Monoclinic MgSnGe2Sb4 from first principles

MgSnGe2Sb4 was modelled from MgSnGe2N4 (Cm; itself made from SnGeN2 by substitution) by replacing N by Sb.

Method
We optimised the atoms and lattice with plane-wave r2SCAN in VASP, keeping the symmetry. For comparison we relaxed it with LDA (VASP) and the machine-learned potential PET-MAD-S 1.6.

Computing times, on virtual CPUs of a shared server
Method | k-points | One run
r2SCAN (VASP) | 6×6×7 | not given
r2SCAN (GPAW) | 6×6×7 | 16 min on 8 CPUs
LDA (VASP) | 6×6×7 | not given
r2SCAN+rVV10 (VASP) | 6×6×7 | not given
PET-MAD-S 1.6 | n/a | under 1 s on 1 CPU
One run is the wall time to compute the 8-atom cell from scratch, at fixed geometry with those k-points, plus any analysis of its bands, orbitals and charges, which differs between methods.

An atom moved by 1.2 Å as the cell relaxed, so its bonds may not be those that it was built with. The cell's proportions changed by 48% as it relaxed. The density of states is a broadened average over interpolated bands, and can be 20% or more from the value at the Fermi level itself.

Properties
Formation energy (eV/atom): r2SCAN gives 0.127, LDA gives 0.060, PET-MAD-S 1.6 gives 0.126
Volume per atom (Å³): r2SCAN gives 26.64, LDA gives 24.96, PET-MAD-S 1.6 gives 26.37
Density of states at E_F (states/eV per atom): r2SCAN gives 0.37, LDA gives 0.43

It has no band gap in r2SCAN.

Stability
At 0 K, PET-MAD-S 1.6 finds it unstable, with imaginary vibration at the zone centre (down to 81i cm⁻¹). In r2SCAN it is unstable against its elements.

Structure
data_MgSnGe2Sb4
_symmetry_space_group_name_H-M 'Cm'
_symmetry_Int_Tables_number 8
_cell_length_a 11.403
_cell_length_b 6.354
_cell_length_c 8.091
_cell_angle_alpha 90
_cell_angle_beta 133.35
_cell_angle_gamma 90
loop_
_atom_site_label
_atom_site_fract_x
_atom_site_fract_y
_atom_site_fract_z
Sb1 0.6701 0 0.9258
Sb2 0.1923 0 0.9371
Sb3 0.18 0.2444 0.4289
Mg1 0.4147 0 0.4338
Ge1 0.9815 0 0.4438
Ge2 0.4873 0 0.0444
Sn1 0.8941 0 0.8574